Computed properties of Sc3BiTe2 (Immm)

The starting structure is a calculated one from the Alexandria database (agm005650890).

How was it computed?
The geometry is from r2SCAN (VASP, 450 eV cutoff) under symmetry constraints. Values from PBEsol (VASP) and the machine-learned potential PET-OMAD-S follow a separate relaxation.

Computing times, on virtual CPUs of a shared Intel Xeon server
Method | k-points | One run
r2SCAN (VASP) | 10×10×10 | not given
r2SCAN (GPAW) | 10×10×10 | 18 min on 8 CPUs
PBEsol (VASP) | 10×10×10 | not given
rSCAN (VASP) | 10×10×10 | not given
TASK (VASP) | 10×10×10 | not given
PET-OMAD-S | n/a | under 1 s on 1 CPU
One run is the wall time to compute the 6-atom cell from scratch, at fixed geometry with those k-points, plus any analysis of its bands, orbitals and charges, which differs between methods.

The density of states is a broadened average over interpolated bands, and can be 20% or more from the value at the Fermi level itself.

Where are the atoms?
data_Sc3BiTe2
_symmetry_space_group_name_H-M 'Immm'
_symmetry_Int_Tables_number 71
_cell_length_a 4.197
_cell_length_b 5.937
_cell_length_c 12.584
_cell_angle_alpha 90
_cell_angle_beta 90
_cell_angle_gamma 90
loop_
_atom_site_label
_atom_site_fract_x
_atom_site_fract_y
_atom_site_fract_z
Sc1 0 0.5 0
Sc2 0.5 0 0.1662
Te1 0 0 0.3332
Bi1 0 0 0

What does the calculation predict?
Method | Formation energy (eV/atom) | Volume per atom (Å³) | Bulk modulus (GPa) | Density of states at E_F (states/eV per atom)
r2SCAN | −1.148 | 26.13 | n/a | 0.65
PBEsol | −1.025 | 25.06 | n/a | 0.62
PET-OMAD-S | −1.059 | 24.87 | 73 | n/a

It has no band gap in r2SCAN, and the states at the Fermi level are mainly Sc d.

What is known of its stability?
At 0 K, PET-OMAD-S finds no imaginary vibration in a supercell of 24 atoms.